Relaxed structures: GeSiO4

A uniaxial stress strained GeSiO4 along [010]. Positive strain is tensile. Indices refer to the conventional cell of the ordered crystal (Cmmm). On the tetragonal axes of the simpler crystal in which Si and Ge aren't told apart, [010] is of the type <110>. The atoms and the rest of the lattice relaxed, so that the only stress is the imposed one.

GeSiO4 (Cmmm), +1% uniaxial strain along [010], relaxed in PBEsol (VASP):
{"group": "Cmmm", "cell": {"a": 6.068, "b": 6.19, "c": 2.777}, "sites": [["Ge", "2a", 0, 0, 0], ["O", "4h", 0.2027, 0, 0.5], ["O", "4i", 0, 0.3147, 0], ["Si", "2c", 0, 0.5, 0.5]]}

GeSiO4 (Cmmm), +2% uniaxial strain along [010], relaxed in PBEsol (VASP):
{"group": "Cmmm", "cell": {"a": 6.075, "b": 6.252, "c": 2.77}, "sites": [["Ge", "2a", 0, 0, 0], ["O", "4h", 0.2023, 0, 0.5], ["O", "4i", 0, 0.3155, 0], ["Si", "2c", 0, 0.5, 0.5]]}

GeSiO4 (Cmmm), +3% uniaxial strain along [010], relaxed in PBEsol (VASP):
{"group": "Cmmm", "cell": {"a": 6.083, "b": 6.313, "c": 2.764}, "sites": [["Ge", "2a", 0, 0, 0], ["O", "4h", 0.2018, 0, 0.5], ["O", "4i", 0, 0.3164, 0], ["Si", "2c", 0, 0.5, 0.5]]}

GeSiO4 (Cmmm), +3% uniaxial strain along [010], other dimensions held, relaxed in PBEsol (VASP):
{"group": "Cmmm", "cell": {"a": 6.062, "b": 6.313, "c": 2.785}, "sites": [["Ge", "2a", 0, 0, 0], ["O", "4h", 0.2019, 0, 0.5], ["O", "4i", 0, 0.3163, 0], ["Si", "2c", 0, 0.5, 0.5]]}
